Relaxed structures: Na2SO4

In Na2SO4, a fraction x of the S atoms was replaced by Se. Every composition used one cell of 14 atoms with 2 of these sites, and the atoms and the lattice relaxed.

Na2SO4 (Fddd), relaxed in PBE (VASP):
{"group": "Fddd", "origin": 2, "cell": {"a": 5.934, "b": 9.957, "c": 12.462}, "sites": [["Na", "16f", 0.125, 0.3104, 0.125], ["O", "32h", 0.0206, 0.2864, 0.9428], ["S", "8b", 0.125, 0.125, 0.625]]}

Na4SeSO8 (F222), relaxed in PBE (VASP):
{"group": "F222", "cell": {"a": 6.083, "b": 10.158, "c": 12.627}, "sites": [["Na", "8f", 0, 0.1861, 0], ["Na", "8i", 0.25, 0.0645, 0.25], ["O", "16k", 0.1085, 0.1627, 0.8172], ["O", "16k", 0.1595, 0.0992, 0.4271], ["S", "4d", 0.25, 0.25, 0.75], ["Se", "4b", 0, 0, 0.5]]}

Na2SeO4 (Fddd), relaxed in PBE (VASP):
{"group": "Fddd", "origin": 2, "cell": {"a": 6.2, "b": 10.351, "c": 12.783}, "sites": [["Na", "16f", 0.125, 0.3106, 0.125], ["O", "32h", 0.0302, 0.277, 0.9475], ["Se", "8b", 0.125, 0.125, 0.625]]}
